Hexagonal BaBe3O4 from first principles

This crystal was derived from SrBe3O4 (P-62c) by replacing Sr by Ba.

We optimised the atoms and lattice with plane-wave PBE in VASP, keeping the symmetry. We then ran the hybrid HSE06 (our DFT code) on the result. For comparison we relaxed it with the machine-learned potential MACE-MPA-0 and r2SCAN (our DFT code).

Computing times, on virtual CPUs of a shared Intel Xeon (Granite Rapids) server
Method | k-points | One run
PBE (VASP) | 6×6×3 | not given
r2SCAN (our DFT code) | 6×6×3 | 17 s on 1 CPU
HSE06 (our DFT code) | 3×3×2 | 53 s on 1 CPU
MACE-MPA-0 | n/a | under 1 s on 1 CPU
One run is the wall time to compute the 16-atom cell from scratch, at fixed geometry with those k-points, plus any analysis of its bands, orbitals and charges, which differs between methods.

The crystal is hexagonal, P-62c (No. 190), with a = 4.694 Å, c = 9.310 Å. Its sites are Be 2a (0, 0, 0), 4f (2/3, 1/3, 0.071); O 6g (0, 0.6675, 0), 2d (2/3, 1/3, 1/4); Ba 2c (1/3, 2/3, 1/4).

At 0 K, PBE finds no imaginary vibration at the zone centre.

Property | PBE | HSE06 | MACE-MPA-0 | r2SCAN
Band gap (eV) | 4.32 | 5.80 | n/a | 4.80
Formation energy (eV/atom) | −2.714 | n/a | −2.828 | −2.945
Volume per atom (Å³) | 11.10 | n/a | 11.10 | 10.79
Mean static permittivity | 8.5 | n/a | n/a | n/a
Bulk modulus (GPa) | 132 | n/a | 126 | 144
Harmonic-mean electron mass (m_e) | 0.480 | n/a | n/a | 0.522
Harmonic-mean hole mass (m_e) | n/a | n/a | n/a | 1.63
Mean electronic permittivity | 3.35 | n/a | n/a | n/a
Shear modulus (GPa) | 76 | n/a | 68 | 82
Debye temperature from elasticity (K) | 626 | n/a | 593 | 648
Highest TO phonon at Γ (cm⁻¹) | 915 | n/a | 875 | 959

In PBE the valence edge is mainly O p; the conduction edge is mainly O s and Ba s.